Computed properties of Y2GaAl2N5 (R3m)

Y2GaAl2N5 was modelled from In2GaAl2N5 (R3m; itself made from InN by substitution) by replacing In by Y.

How was it computed?
We optimised the atoms and lattice with plane-wave PBEsol in VASP, keeping the symmetry. For comparison we relaxed it with the machine-learned potential PET-OMAD-S.

Computing times, on virtual CPUs of a shared server
Method | k-points | One run
PBEsol (VASP) | 9×9×9 | 2.8 min on 4 CPUs
PET-OMAD-S | n/a | under 1 s on 1 CPU
One run is the wall time to compute the 10-atom cell from scratch, at fixed geometry with those k-points, plus any analysis of its bands, orbitals and charges, which differs between methods.

In PBEsol, the valence edge lies off the points of symmetry and was only roughly located, which at times puts the hole mass 10% or more off.

Where are the atoms?
Trigonal, R3m (No. 160, hexagonal axes), with a = 3.329 Å, c = 42.017 Å
N 3a (0, 0, 0.9542), 3a (0, 0, 0.5431), 3a (0, 0, 0.1511), 3a (0, 0, 0.7572), 3a (0, 0, 0.3463)
Al 3a (0, 0, 0.9991), 3a (0, 0, 0.1962)
Ga 3a (0, 0, 0.8033)
Y 3a (0, 0, 0.5982), 3a (0, 0, 0.4013)

Y has 4 N at 2.14 to 2.32 Å; Al has 4 N at 1.89 to 2.01 Å; Ga has 4 N at 1.94 to 2.02 Å.

What is known of its stability?
At 0 K, PET-OMAD-S finds no imaginary vibration in a supercell of 40 atoms.

What does the calculation predict?
Property | Method and value
Band gap (eV) | PBEsol gives 1.72
Formation energy (eV/atom) | PBEsol gives −1.126, PET-OMAD-S gives −1.120
Volume per atom (Å³) | PBEsol gives 13.44, PET-OMAD-S gives 13.49
Bulk modulus (GPa) | PET-OMAD-S gives 142
Harmonic-mean electron mass (m_e) | PBEsol gives 0.226
Harmonic-mean hole mass (m_e) | PBEsol gives 1.98

In PBEsol the gap is indirect; the valence edge is mainly N p.